Relaxed structures: HfZrSe4

Sheets with different numbers of (100) layers were taken from layered HfZrSe4, stacked as in the bulk. Indices refer to the conventional cell of the ordered crystal (C2/m). On the hexagonal axes of the simpler crystal in which Zr and Hf aren't told apart, (100) is of the type {0001}. Each sheet stands free in vacuum, and its atoms and in-plane lattice relaxed.

HfZrSe4 (C2/m), relaxed in r2SCAN+D3(BJ) (VASP):
{"group": "C2/m", "cell": {"a": 13.977, "b": 3.767, "c": 6.519, "beta": 117.79}, "sites": [["Hf", "2a", 0, 0, 0], ["Se", "4i", 0.1259, 0.5, 0.9622], ["Se", "4i", 0.1265, 0, 0.4568], ["Zr", "2d", 0, 0.5, 0.5]]}

A sheet of HfZrSe4 (C2/m), 1 layer, relaxed in r2SCAN+D3(BJ) (VASP):
6
Lattice="6.5329 0 0 0 3.7752 0 0 0 16.1891" pbc="T T F"
Se 2.158 0 6.531
Se 5.465 1.888 6.539
Hf 0 0 8.095
Zr 3.266 1.888 8.095
Se 4.375 0 9.658
Se 1.068 1.888 9.65

A sheet of HfZrSe4 (C2/m), 2 layers, relaxed in r2SCAN+D3(BJ) (VASP):
12
Lattice="6.5255 0 0 0 3.7708 0 0 0 22.2462" pbc="T T F"
Se 2.154 0 6.455
Se 5.456 1.885 6.463
Hf 6.524 0 8.018
Zr 3.26 1.885 8.022
Se 4.369 0 9.584
Se 1.065 1.885 9.576
Se 2.195 0 12.67
Se 5.416 1.885 12.663
Zr 0 0 14.224
Hf 3.261 1.885 14.228
Se 4.329 0 15.783
Se 1.106 1.885 15.791
